Relaxed structures: PtAgCu5Al

In PtAgCu5Al, one Ag atom in 4 was replaced by Li, Mg or Pb. All runs used one cell of 32 atoms, in which the atoms and the lattice relaxed.

Li substituting for Ag in PtAgCu5Al (R3m), 1 in 4, relaxed in r2SCAN:
{"group": "R3m", "cell": {"a": 8.307, "c": 20.708}, "sites": [["Ag", "9b", 0.1747, 0.3494, 0.5853], ["Al", "3a", 0, 0, 0.9915], ["Al", "9b", 0.1712, 0.3425, 0.3377], ["Cu", "3a", 0, 0, 0.1113], ["Cu", "3a", 0, 0, 0.3673], ["Cu", "3a", 0, 0, 0.6202], ["Cu", "3a", 0, 0, 0.7386], ["Cu", "3a", 0, 0, 0.8586], ["Cu", "9b", 0.1683, 0.3365, 0.213], ["Cu", "9b", 0.1719, 0.3438, 0.0881], ["Cu", "9b", 0.1721, 0.3442, 0.4561], ["Cu", "9b", 0.1732, 0.3464, 0.7121], ["Cu", "9b", 0.178, 0.3559, 0.966], ["Li", "3a", 0, 0, 0.2389], ["Pt", "3a", 0, 0, 0.4943], ["Pt", "9b", 0.1738, 0.3476, 0.8349]]}

Li substituting for Ag in PtAgCu5Al (R3m), 1 in 4, relaxed in PBEsol:
{"group": "R3m", "cell": {"a": 8.273, "c": 20.611}, "sites": [["Ag", "9b", 0.175, 0.35, 0.5851], ["Al", "3a", 0, 0, 0.9904], ["Al", "9b", 0.1718, 0.3435, 0.3376], ["Cu", "3a", 0, 0, 0.111], ["Cu", "3a", 0, 0, 0.3671], ["Cu", "3a", 0, 0, 0.6194], ["Cu", "3a", 0, 0, 0.7384], ["Cu", "3a", 0, 0, 0.858], ["Cu", "9b", 0.1685, 0.3369, 0.2133], ["Cu", "9b", 0.1721, 0.3442, 0.0889], ["Cu", "9b", 0.1724, 0.3448, 0.4563], ["Cu", "9b", 0.1738, 0.3477, 0.7122], ["Cu", "9b", 0.1785, 0.3569, 0.9659], ["Li", "3a", 0, 0, 0.2385], ["Pt", "3a", 0, 0, 0.494], ["Pt", "9b", 0.1739, 0.3477, 0.8351]]}

Li substituting for Ag in PtAgCu5Al (R3m), 1 in 4, relaxed in HSE06:
{"group": "R3m", "cell": {"a": 8.385, "c": 20.879}, "sites": [["Ag", "9b", 0.0143, 0.5072, 0.7485], ["Al", "3a", 0, 0, 0.0091], ["Al", "9b", 0.0082, 0.5041, 0.9955], ["Cu", "3a", 0, 0, 0.1395], ["Cu", "3a", 0, 0, 0.2598], ["Cu", "3a", 0, 0, 0.3787], ["Cu", "3a", 0, 0, 0.6324], ["Cu", "3a", 0, 0, 0.8881], ["Cu", "9b", 0.0016, 0.5008, 0.1206], ["Cu", "9b", 0.0091, 0.5046, 0.8769], ["Cu", "9b", 0.0103, 0.5051, 0.2447], ["Cu", "9b", 0.0127, 0.5064, 0.6217], ["Cu", "9b", 0.0225, 0.5113, 0.3682], ["Li", "3a", 0, 0, 0.7626], ["Pt", "3a", 0, 0, 0.5046], ["Pt", "9b", 0.0122, 0.5061, 0.4989]]}

Mg substituting for Ag in PtAgCu5Al (R3m), 1 in 4, relaxed in r2SCAN:
{"group": "R3m", "cell": {"a": 8.336, "c": 20.809}, "sites": [["Ag", "9b", 0.1761, 0.3521, 0.5855], ["Al", "3a", 0, 0, 0.9909], ["Al", "9b", 0.1722, 0.3443, 0.3375], ["Cu", "3a", 0, 0, 0.109], ["Cu", "3a", 0, 0, 0.3672], ["Cu", "3a", 0, 0, 0.6181], ["Cu", "3a", 0, 0, 0.737], ["Cu", "3a", 0, 0, 0.8567], ["Cu", "9b", 0.1722, 0.3445, 0.089], ["Cu", "9b", 0.1733, 0.3467, 0.4559], ["Cu", "9b", 0.1735, 0.3471, 0.7126], ["Cu", "9b", 0.1738, 0.3475, 0.2117], ["Cu", "9b", 0.1745, 0.349, 0.969], ["Mg", "3a", 0, 0, 0.2391], ["Pt", "3a", 0, 0, 0.4918], ["Pt", "9b", 0.1744, 0.3488, 0.8356]]}

Mg substituting for Ag in PtAgCu5Al (R3m), 1 in 4, relaxed in PBEsol:
{"group": "R3m", "cell": {"a": 8.303, "c": 20.713}, "sites": [["Ag", "9b", 0.0192, 0.5096, 0.748], ["Al", "3a", 0, 0, 0.01], ["Al", "9b", 0.0121, 0.5061, 0.996], ["Cu", "3a", 0, 0, 0.1436], ["Cu", "3a", 0, 0, 0.2632], ["Cu", "3a", 0, 0, 0.3826], ["Cu", "3a", 0, 0, 0.6329], ["Cu", "3a", 0, 0, 0.8913], ["Cu", "9b", 0.0113, 0.5056, 0.2437], ["Cu", "9b", 0.0137, 0.5069, 0.8772], ["Cu", "9b", 0.0147, 0.5073, 0.1216], ["Cu", "9b", 0.0148, 0.5074, 0.6206], ["Cu", "9b", 0.016, 0.508, 0.3643], ["Mg", "3a", 0, 0, 0.7611], ["Pt", "3a", 0, 0, 0.5085], ["Pt", "9b", 0.0152, 0.5076, 0.4976]]}

Mg substituting for Ag in PtAgCu5Al (R3m), 1 in 4, relaxed in HSE06:
{"group": "R3m", "cell": {"a": 8.413, "c": 20.978}, "sites": [["Ag", "9b", 0.0177, 0.5088, 0.7482], ["Al", "3a", 0, 0, 0.0101], ["Al", "9b", 0.0103, 0.5051, 0.9954], ["Cu", "3a", 0, 0, 0.1419], ["Cu", "3a", 0, 0, 0.2618], ["Cu", "3a", 0, 0, 0.3811], ["Cu", "3a", 0, 0, 0.6329], ["Cu", "3a", 0, 0, 0.8913], ["Cu", "9b", 0.0116, 0.5058, 0.2439], ["Cu", "9b", 0.0122, 0.5061, 0.8768], ["Cu", "9b", 0.0133, 0.5066, 0.1217], ["Cu", "9b", 0.0135, 0.5067, 0.621], ["Cu", "9b", 0.0164, 0.5082, 0.3653], ["Mg", "3a", 0, 0, 0.763], ["Pt", "3a", 0, 0, 0.5074], ["Pt", "9b", 0.0146, 0.5073, 0.4979]]}

Pb substituting for Ag in PtAgCu5Al (R3m), 1 in 4, relaxed in r2SCAN:
{"group": "R3m", "cell": {"a": 8.365, "c": 21.108}, "sites": [["Ag", "9b", 0.0196, 0.5098, 0.7481], ["Al", "3a", 0, 0, 0.0116], ["Al", "9b", 0.0171, 0.5086, 0.9938], ["Cu", "3a", 0, 0, 0.1433], ["Cu", "3a", 0, 0, 0.2614], ["Cu", "3a", 0, 0, 0.3813], ["Cu", "3a", 0, 0, 0.6297], ["Cu", "3a", 0, 0, 0.8958], ["Cu", "9b", 0.0088, 0.5044, 0.3607], ["Cu", "9b", 0.0118, 0.5059, 0.8771], ["Cu", "9b", 0.0119, 0.5059, 0.2437], ["Cu", "9b", 0.0161, 0.5081, 0.6223], ["Cu", "9b", 0.0212, 0.5106, 0.1231], ["Pb", "3a", 0, 0, 0.7599], ["Pt", "3a", 0, 0, 0.5077], ["Pt", "9b", 0.0121, 0.506, 0.501]]}

Pb substituting for Ag in PtAgCu5Al (R3m), 1 in 4, relaxed in PBEsol:
{"group": "R3m", "cell": {"a": 8.332, "c": 20.982}, "sites": [["Ag", "9b", 0.0198, 0.5099, 0.7482], ["Al", "3a", 0, 0, 0.0124], ["Al", "9b", 0.0182, 0.5091, 0.9941], ["Cu", "3a", 0, 0, 0.1435], ["Cu", "3a", 0, 0, 0.2616], ["Cu", "3a", 0, 0, 0.3823], ["Cu", "3a", 0, 0, 0.6301], ["Cu", "3a", 0, 0, 0.8956], ["Cu", "9b", 0.0091, 0.5045, 0.3609], ["Cu", "9b", 0.0118, 0.5059, 0.2432], ["Cu", "9b", 0.0125, 0.5062, 0.8769], ["Cu", "9b", 0.017, 0.5085, 0.6221], ["Cu", "9b", 0.0217, 0.5108, 0.123], ["Pb", "3a", 0, 0, 0.7599], ["Pt", "3a", 0, 0, 0.5083], ["Pt", "9b", 0.0122, 0.5061, 0.5004]]}
